TiV2S6 (P-31m)

TiV2S6 was modelled from TiSn2S6 (P-31m; itself made from SnS2 by substitution) by replacing Sn by V.

Structure relaxed by r2SCAN+rVV10 in the program VASP. Also run on that structure: LDA (GPAW). Relaxed separately: rev-vdW-DF2 (VASP).

Computing times, on virtual CPUs of a shared Intel Xeon server
Method | k-points | One run
r2SCAN+rVV10 (VASP) | 6×6×5 | not given
rev-vdW-DF2 (VASP) | 6×6×5 | not given
LDA (GPAW) | 6×6×5 | 4.5 min on 2 CPUs
HSE06 (VASP) | 3×3×3 | not given
One run is the wall time to compute the 9-atom cell from scratch, at fixed geometry with those k-points, plus any analysis of its bands, orbitals and charges, which differs between methods.

r2SCAN+rVV10 tends to overstate a metal's moments. The formation energy's elemental references include the S8 molecule. The density of states is a broadened average over interpolated bands, and can be 20% or more from the value at the Fermi level itself. The spins were started parallel, and another order may lie lower.

The crystal is trigonal (P-31m). Its primitive cell in extended XYZ format, in Å:
9
Lattice="5.7073 0 0 -2.8536 4.9426 0 0 0 5.7649" pbc="T T T"
S 1.927 0 1.428
S 3.78 0 4.337
S -0.963 1.669 1.428
S 0.963 1.669 4.337
S 1.89 3.274 1.428
S -1.89 3.274 4.337
Ti 0 0 0
V 0 3.295 0
V 2.854 1.648 0

Method | Formation energy (eV/atom) | Spin moment per atom (μB) | Volume per atom (Å³) | Density of states at E_F (states/eV per atom)
r2SCAN+rVV10 | −1.249 | 0.23 | 18.07 | 0.35
rev-vdW-DF2 | −1.162 | 0.12 | 17.33 | 0.60
LDA | n/a | 0.11 | n/a | 0.68

It has no band gap in r2SCAN+rVV10, and the states at the Fermi level are mainly V d and S p.